Relaxed structures: Mg2TiGeO6

Biaxial strain was applied to Mg2TiGeO6 in the (0001) plane. Positive strain is tensile. Indices refer to the conventional cell of the ordered crystal (R3). The atoms and the rest of the lattice relaxed, so that the only stress is the imposed one.

Mg2TiGeO6 (R3), -0.5% biaxial strain in the (0001) plane, relaxed in PBE (VASP):
{"group": "R3", "cell": {"a": 5.037, "c": 13.964}, "sites": [["Ge", "3a", 0, 0, 0.1486], ["Mg", "3a", 0, 0, 0.3581], ["Mg", "3a", 0, 0, 0.6455], ["O", "9b", 0.0133, 0.6391, 0.4203], ["O", "9b", 0.0415, 0.3594, 0.9111], ["Ti", "3a", 0, 0, 0.8537]]}

Mg2TiGeO6 (R3), +0.5% biaxial strain in the (0001) plane, relaxed in PBE (VASP):
{"group": "R3", "cell": {"a": 5.088, "c": 13.878}, "sites": [["Ge", "3a", 0, 0, 0.8517], ["Mg", "3a", 0, 0, 0.3553], ["Mg", "3a", 0, 0, 0.6411], ["O", "9b", 0.0167, 0.3074, 0.7556], ["O", "9b", 0.0417, 0.6951, 0.9131], ["Ti", "3a", 0, 0, 0.1458]]}

Mg2TiGeO6 (R3), +1% biaxial strain in the (0001) plane, relaxed in PBE (VASP):
{"group": "R3", "cell": {"a": 5.113, "c": 13.836}, "sites": [["Ge", "3a", 0, 0, 0.8518], ["Mg", "3a", 0, 0, 0.3557], ["Mg", "3a", 0, 0, 0.6408], ["O", "9b", 0.0173, 0.3075, 0.7556], ["O", "9b", 0.0421, 0.6955, 0.9131], ["Ti", "3a", 0, 0, 0.1455]]}

Mg2TiGeO6 (R3), +1% biaxial strain in the (0001) plane, other dimensions held, relaxed in PBE (VASP):
{"group": "R3", "cell": {"a": 5.113, "c": 13.92}, "sites": [["Ge", "3a", 0, 0, 0.8517], ["Mg", "3a", 0, 0, 0.3556], ["Mg", "3a", 0, 0, 0.641], ["O", "9b", 0.0176, 0.3078, 0.7558], ["O", "9b", 0.0421, 0.6956, 0.9129], ["Ti", "3a", 0, 0, 0.1458]]}
